Relaxed structures: Zr3Si3N8

A uniaxial stress strained Zr3Si3N8 along [0001]. Positive strain is tensile. Indices refer to the conventional cell of the ordered crystal (R3). The atoms and the rest of the lattice relaxed, so that the only stress is the imposed one.

Zr3Si3N8 (R3), -1% uniaxial strain along [0001], relaxed in PBE (Quantum ESPRESSO):
{"group": "R3", "cell": {"a": 9.327, "c": 6.679}, "sites": [["N", "3a", 0, 0, 0.0759], ["N", "3a", 0, 0, 0.4975], ["N", "9b", 0.0242, 0.4448, 0.533], ["N", "9b", 0.1275, 0.7908, 0.2722], ["Si", "9b", 0.0544, 0.2172, 0.1072], ["Zr", "9b", 0.0943, 0.5547, 0.2297]]}

Zr3Si3N8 (R3), -0.5% uniaxial strain along [0001], relaxed in PBE (Quantum ESPRESSO):
{"group": "R3", "cell": {"a": 9.312, "c": 6.712}, "sites": [["N", "3a", 0, 0, 0.0769], ["N", "3a", 0, 0, 0.4972], ["N", "9b", 0.025, 0.445, 0.5331], ["N", "9b", 0.1275, 0.7909, 0.2722], ["Si", "9b", 0.0543, 0.2173, 0.1074], ["Zr", "9b", 0.0939, 0.5544, 0.2293]]}

Zr3Si3N8 (R3), +0.5% uniaxial strain along [0001], relaxed in PBE (Quantum ESPRESSO):
{"group": "R3", "cell": {"a": 9.285, "c": 6.78}, "sites": [["N", "3a", 0, 0, 0.079], ["N", "3a", 0, 0, 0.4961], ["N", "9b", 0.0265, 0.4456, 0.5334], ["N", "9b", 0.1274, 0.7912, 0.2721], ["Si", "9b", 0.0541, 0.2174, 0.1077], ["Zr", "9b", 0.0933, 0.5538, 0.2284]]}

Zr3Si3N8 (R3), +1% uniaxial strain along [0001], relaxed in PBE (Quantum ESPRESSO):
{"group": "R3", "cell": {"a": 9.272, "c": 6.814}, "sites": [["N", "3a", 0, 0, 0.08], ["N", "3a", 0, 0, 0.4956], ["N", "9b", 0.0272, 0.4458, 0.5336], ["N", "9b", 0.1273, 0.7913, 0.2721], ["Si", "9b", 0.0539, 0.2175, 0.1079], ["Zr", "9b", 0.093, 0.5536, 0.2279]]}

Zr3Si3N8 (R3), +1% uniaxial strain along [0001], other dimensions held, relaxed in PBE (Quantum ESPRESSO):
{"group": "R3", "cell": {"a": 9.298, "c": 6.814}, "sites": [["N", "3a", 0, 0, 0.0804], ["N", "3a", 0, 0, 0.4984], ["N", "9b", 0.0274, 0.4456, 0.5331], ["N", "9b", 0.1267, 0.7915, 0.2716], ["Si", "9b", 0.0536, 0.2175, 0.1076], ["Zr", "9b", 0.0931, 0.5547, 0.2282]]}
